Pb4MnSe2Te3 (I4mm)

This crystal was built from Pb4SnSe2Te3 (I4mm; itself made from PbTe by substitution) by replacing Sn by Mg, then replacing Mg by Mn.

Method
We optimised the atoms and lattice with plane-wave r2SCAN in our DFT code, keeping the symmetry. We then ran the hybrid HSE06 (our DFT code) on the result. For comparison we relaxed it with PBEsol (our DFT code).

Computing times, on virtual CPUs of a shared AMD EPYC server
Method | k-points | One run
r2SCAN (our DFT code) | 8×8×8 | 2 min on 6 CPUs
r2SCAN (VASP) | 8×8×8 | not given
PBEsol (our DFT code) | 8×8×8 | 2.9 min on 2 CPUs
r2SCAN+rVV10 (our DFT code) | 8×8×8 | 73 s on 4 CPUs
HISS (our DFT code) | 4×4×4 | 86 s on 8 CPUs
HSE06 (our DFT code) | 4×4×4 | 72 s on 8 CPUs
One run is the wall time to compute the 10-atom cell from scratch, at fixed geometry with those k-points, plus any analysis of its bands, orbitals and charges, which differs between methods.

A machine-learned potential finds that this structure, once disturbed, distorts and gains at least 11 meV per atom. Spin-orbit coupling is left out of the properties listed below, though the crystal holds Pb and Te. The formation energy's elemental references include antiferromagnetic fcc Mn. Bulk Pb4MnSe2Te3 was computed with parallel spins. At its relaxed geometry under PBEsol, the lower of two antiparallel starts ends about 20 meV per magnetic atom lower, so the moment, gap and stability given are not the ground state's.

Structure
The crystal is tetragonal (I4mm). Its primitive cell in extended XYZ format, in Å:
10
Lattice="0 -4.457 0 -4.457 0 0 2.2285 -2.2285 -15.6545" pbc="T T T"
Se 0 -4.457 -12.596
Se -2.228 -2.228 -3.458
Mn -2.228 -2.228 -6.094
Te -2.228 -2.228 -15.634
Te -2.228 -2.228 -9.092
Te 0 -4.457 -6.312
Pb -2.228 -2.228 -12.445
Pb 0 -4.457 -9.427
Pb 0 -4.457 -3.271
Pb 0 -4.457 -15.596

Properties
Property | r2SCAN | HSE06 | PBEsol
Band gap (eV) | 0.66 | 0.83 | 0.11
Formation energy (eV/atom) | −0.536 | n/a | −0.297
Spin moment per atom (μB) | 0.50 | 0.50 | 0.50
Volume per atom (Å³) | 31.10 | n/a | 29.57

In r2SCAN the valence edge is mainly Te p; the conduction edge is mainly Pb p.

Stability
At 0 K, the machine-learned potential PET-OMat-S finds it unstable, with imaginary vibration at the zone centre (down to 72i cm⁻¹).